Relaxed structures: PdTe

In PdTe, every Te atom was replaced by Sb or Bi. Each began in the structure of PdTe, and the atoms and the lattice relaxed within its symmetry.

PdTe (P63/mmc), relaxed in PBEsol (VASP):
{"group": "P6_3/mmc", "cell": {"a": 4.159, "c": 5.612}, "sites": [["Pd", "2a", 0, 0, 0], ["Te", "2c", "1/3", "2/3", 0.25]]}

PdTe (P63/mmc), relaxed in vdW-DF-cx (Quantum ESPRESSO):
{"group": "P6_3/mmc", "cell": {"a": 4.167, "c": 5.652}, "sites": [["Pd", "2a", 0, 0, 0], ["Te", "2c", "1/3", "2/3", 0.25]]}

PdTe (P63/mmc), relaxed in vdW-DF-C09 (SIESTA):
{"group": "P6_3/mmc", "cell": {"a": 4.195, "c": 5.661}, "sites": [["Pd", "2a", 0, 0, 0], ["Te", "2c", "1/3", "2/3", 0.25]]}

PdSb (P63/mmc), relaxed in vdW-DF-cx (Quantum ESPRESSO):
{"group": "P6_3/mmc", "cell": {"a": 4.089, "c": 5.612}, "sites": [["Pd", "2a", 0, 0, 0], ["Sb", "2c", "1/3", "2/3", 0.25]]}

PdSb (P63/mmc), relaxed in vdW-DF-C09 (SIESTA):
{"group": "P6_3/mmc", "cell": {"a": 4.112, "c": 5.65}, "sites": [["Pd", "2a", 0, 0, 0], ["Sb", "2c", "1/3", "2/3", 0.25]]}

PdBi (P63/mmc), relaxed in PBEsol (VASP):
{"group": "P6_3/mmc", "cell": {"a": 4.256, "c": 5.64}, "sites": [["Bi", "2c", "1/3", "2/3", 0.25], ["Pd", "2a", 0, 0, 0]]}

PdBi (P63/mmc), relaxed in vdW-DF-cx (Quantum ESPRESSO):
{"group": "P6_3/mmc", "cell": {"a": 4.258, "c": 5.671}, "sites": [["Bi", "2c", "1/3", "2/3", 0.25], ["Pd", "2a", 0, 0, 0]]}

PdBi (P63/mmc), relaxed in vdW-DF-C09 (SIESTA):
{"group": "P6_3/mmc", "cell": {"a": 4.28, "c": 5.692}, "sites": [["Bi", "2c", "1/3", "2/3", 0.25], ["Pd", "2a", 0, 0, 0]]}

PdBi (P63/mmc), held on the lattice of PdTe, relaxed in PBEsol (VASP):
{"group": "P6_3/mmc", "cell": {"a": 4.16, "c": 5.611}, "sites": [["Bi", "2c", "1/3", "2/3", 0.25], ["Pd", "2a", 0, 0, 0]]}

PdBi (P63/mmc), held on the lattice of PdTe, relaxed in vdW-DF-cx (Quantum ESPRESSO):
{"group": "P6_3/mmc", "cell": {"a": 4.167, "c": 5.652}, "sites": [["Bi", "2c", "1/3", "2/3", 0.25], ["Pd", "2a", 0, 0, 0]]}

PdBi (P63/mmc), held on the lattice of PdTe, relaxed in r2SCAN (VASP):
{"group": "P6_3/mmc", "cell": {"a": 4.184, "c": 5.741}, "sites": [["Bi", "2c", "1/3", "2/3", 0.25], ["Pd", "2a", 0, 0, 0]]}

PdBi (P63/mmc), held on the lattice of PdTe, relaxed in vdW-DF-C09 (SIESTA):
{"group": "P6_3/mmc", "cell": {"a": 4.195, "c": 5.661}, "sites": [["Bi", "2c", "1/3", "2/3", 0.25], ["Pd", "2a", 0, 0, 0]]}
